Trigonal Na2InClBr2 from first principles

Na2InClBr2 was modelled from Ag2CuClBr2 (P3m1; itself made from AgBr by substitution) by replacing Ag by Li, then replacing Li by Na, then replacing Cu by In.

How was it computed?
We optimised the atoms and lattice with plane-wave PBE in GPAW, keeping the symmetry. For comparison we relaxed it with the machine-learned potential PET-MAD-S 1.6 and PBEsol (VASP).

Computing times, on virtual CPUs of a shared server
Method | k-points | One run
PBE (GPAW) | 7×7×3 | 46 s on 2 CPUs
PBEsol (VASP) | 7×7×3 | not given
PET-MAD-S 1.6 | n/a | under 1 s on 1 CPU
One run is the wall time to compute the 6-atom cell from scratch, at fixed geometry with those k-points, plus any analysis of its bands, orbitals and charges, which differs between methods.

The formation energy's elemental references include the Br2 molecule.

Where are the atoms?
Trigonal, P3m1 (No. 156), with a = 4.300 Å, c = 10.931 Å
Cl 1a (0, 0, 0.5316)
In 1b (1/3, 2/3, 0.3421)
Br 1b (1/3, 2/3, 0.8299), 1c (2/3, 1/3, 0.1444)
Na 1a (0, 0, 0.9842), 1c (2/3, 1/3, 0.6678)

In has 3 Br at 3.29 and 3 Cl at 3.23 Å.

What is known of its stability?
At 0 K, PET-MAD-S 1.6 finds no imaginary vibration in a supercell of 24 atoms.

What does the calculation predict?
Property | Method and value
Band gap (eV) | PBE gives 2.89, PBEsol gives 2.71
Formation energy (eV/atom) | PBE gives −1.387, PET-MAD-S 1.6 gives −1.575
Volume per atom (Å³) | PBE gives 29.18, PET-MAD-S 1.6 gives 28.05, PBEsol gives 27.43
Bulk modulus (GPa) | PET-MAD-S 1.6 gives 22
Harmonic-mean electron mass (m_e) | PBE gives 0.840, PBEsol gives 0.762

In PBE the gap is indirect; the valence edge is mainly Br p and In s.